Relaxed structures: La2PtO2

In La2PtO2, every La atom was replaced by Sc, Y or Lu. Each began in the structure of La2PtO2, and the atoms and the lattice relaxed within its symmetry.

La2PtO2 (I4/mmm), relaxed in PBEsol (VASP):
{"group": "I4/mmm", "cell": {"a": 3.902, "c": 12.654}, "sites": [["La", "4e", 0, 0, 0.351], ["O", "4d", 0, 0.5, 0.25], ["Pt", "2a", 0, 0, 0]]}

La2PtO2 (I4/mmm), relaxed in AM05 (Quantum ESPRESSO):
{"group": "I4/mmm", "cell": {"a": 3.919, "c": 12.716}, "sites": [["La", "4e", 0, 0, 0.3504], ["O", "4d", 0, 0.5, 0.25], ["Pt", "2a", 0, 0, 0]]}

La2PtO2 (I4/mmm), relaxed in WC (SIESTA):
{"group": "I4/mmm", "cell": {"a": 3.901, "c": 12.667}, "sites": [["La", "4e", 0, 0, 0.3518], ["O", "4d", 0, 0.5, 0.25], ["Pt", "2a", 0, 0, 0]]}

Sc2PtO2 (I4/mmm), unstable to distortion according to a learned potential, relaxed in PBEsol (VASP):
{"group": "I4/mmm", "cell": {"a": 3.51, "c": 11.364}, "sites": [["O", "4d", 0, 0.5, 0.25], ["Pt", "2a", 0, 0, 0], ["Sc", "4e", 0, 0, 0.3422]]}

Sc2PtO2 (I4/mmm), unstable to distortion according to a learned potential, relaxed in WC (SIESTA):
{"group": "I4/mmm", "cell": {"a": 3.508, "c": 11.355}, "sites": [["O", "4d", 0, 0.5, 0.25], ["Pt", "2a", 0, 0, 0], ["Sc", "4e", 0, 0, 0.3425]]}

Y2PtO2 (I4/mmm), unstable to distortion according to a learned potential, relaxed in PBEsol (VASP):
{"group": "I4/mmm", "cell": {"a": 3.725, "c": 12.058}, "sites": [["O", "4d", 0, 0.5, 0.25], ["Pt", "2a", 0, 0, 0], ["Y", "4e", 0, 0, 0.3454]]}

Y2PtO2 (I4/mmm), unstable to distortion according to a learned potential, relaxed in AM05 (Quantum ESPRESSO):
{"group": "I4/mmm", "cell": {"a": 3.733, "c": 12.081}, "sites": [["O", "4d", 0, 0.5, 0.25], ["Pt", "2a", 0, 0, 0], ["Y", "4e", 0, 0, 0.3451]]}

Y2PtO2 (I4/mmm), unstable to distortion according to a learned potential, relaxed in WC (SIESTA):
{"group": "I4/mmm", "cell": {"a": 3.719, "c": 12.064}, "sites": [["O", "4d", 0, 0.5, 0.25], ["Pt", "2a", 0, 0, 0], ["Y", "4e", 0, 0, 0.3463]]}

Lu2PtO2 (I4/mmm), unstable to distortion according to a learned potential, relaxed in PBEsol (VASP):
{"group": "I4/mmm", "cell": {"a": 3.656, "c": 11.825}, "sites": [["Lu", "4e", 0, 0, 0.346], ["O", "4d", 0, 0.5, 0.25], ["Pt", "2a", 0, 0, 0]]}

Lu2PtO2 (I4/mmm), unstable to distortion according to a learned potential, relaxed in WC (SIESTA):
{"group": "I4/mmm", "cell": {"a": 3.644, "c": 11.811}, "sites": [["Lu", "4e", 0, 0, 0.3469], ["O", "4d", 0, 0.5, 0.25], ["Pt", "2a", 0, 0, 0]]}

Lu2PtO2 (I4/mmm), held on the lattice of La2PtO2, relaxed in r2SCAN (VASP):
{"group": "I4/mmm", "cell": {"a": 3.955, "c": 12.789}, "sites": [["Lu", "4e", 0, 0, 0.3341], ["O", "4d", 0, 0.5, 0.25], ["Pt", "2a", 0, 0, 0]]}

Lu2PtO2 (I4/mmm), held on the lattice of La2PtO2, relaxed in PBEsol (VASP):
{"group": "I4/mmm", "cell": {"a": 3.904, "c": 12.635}, "sites": [["Lu", "4e", 0, 0, 0.3357], ["O", "4d", 0, 0.5, 0.25], ["Pt", "2a", 0, 0, 0]]}

Lu2PtO2 (I4/mmm), held on the lattice of La2PtO2, relaxed in WC (SIESTA):
{"group": "I4/mmm", "cell": {"a": 3.902, "c": 12.649}, "sites": [["Lu", "4e", 0, 0, 0.3366], ["O", "4d", 0, 0.5, 0.25], ["Pt", "2a", 0, 0, 0]]}
